Tetragonal LaNiRuSn2 from first principles

This crystal was derived from LaNiRhSn2 (P4/nmm) by replacing Rh by Ru.

How was it computed?
The geometry is from r2SCAN (VASP, 450 eV cutoff) under symmetry constraints. Single-point runs followed with the hybrid HSE06 (VASP). Values from PBEsol (VASP) and the machine-learned potential PET-OMat-S follow a separate relaxation.

Computing times, on virtual CPUs of a shared Intel Xeon server
Method | k-points | One run
r2SCAN (VASP) | 7×7×3 | not given
r2SCAN (GPAW) | 7×7×3 | 19 min on 8 CPUs
PBEsol (VASP) | 7×7×3 | not given
r2SCAN+rVV10 (VASP) | 7×7×3 | not given
HSE06 (VASP) | 8×8×4 | not given
PET-OMat-S | n/a | under 1 s on 1 CPU
One run is the wall time to compute the 10-atom cell from scratch, at fixed geometry with those k-points, plus any analysis of its bands, orbitals and charges, which differs between methods. HSE06 (VASP) takes its exact exchange from every second k-point along each axis.

The properties listed below are for a state with no moment on Ni. HSE06 tends to make a metal's bands too wide and its moments too large, so a GGA is often nearer to measurement. The density of states is a broadened average over interpolated bands, and can be 20% or more from the value at the Fermi level itself.

What does the calculation predict?
Property | r2SCAN | HSE06 | PBEsol | PET-OMat-S
Formation energy (eV/atom) | −0.535 | n/a | −0.520 | −0.492
Volume per atom (Å³) | 21.03 | n/a | 20.45 | 21.34
Bulk modulus (GPa) | n/a | n/a | n/a | 98
Density of states at E_F (states/eV per atom) | 0.53 | 0.41 | 0.58 | n/a

It has no band gap in r2SCAN. It has none in HSE06 either.

What is known of its stability?
At 0 K, PET-OMat-S finds no imaginary vibration in a supercell of 40 atoms.

Where are the atoms?
The crystal is tetragonal (P4/nmm). Its primitive cell in POSCAR format:
LaNiRuSn2
1.0
-4.5528 0 0
0 -4.5528 0
0 0 10.1479
Ni Ru Sn La
2 2 4 2
Direct
0.5 0 0.6199
0 0.5 0.3801
0 0 0
0.5 0.5 0
0 0 0.5
0.5 0.5 0.5
0.5 0 0.8698
0 0.5 0.1302
0.5 0 0.2359
0 0.5 0.7641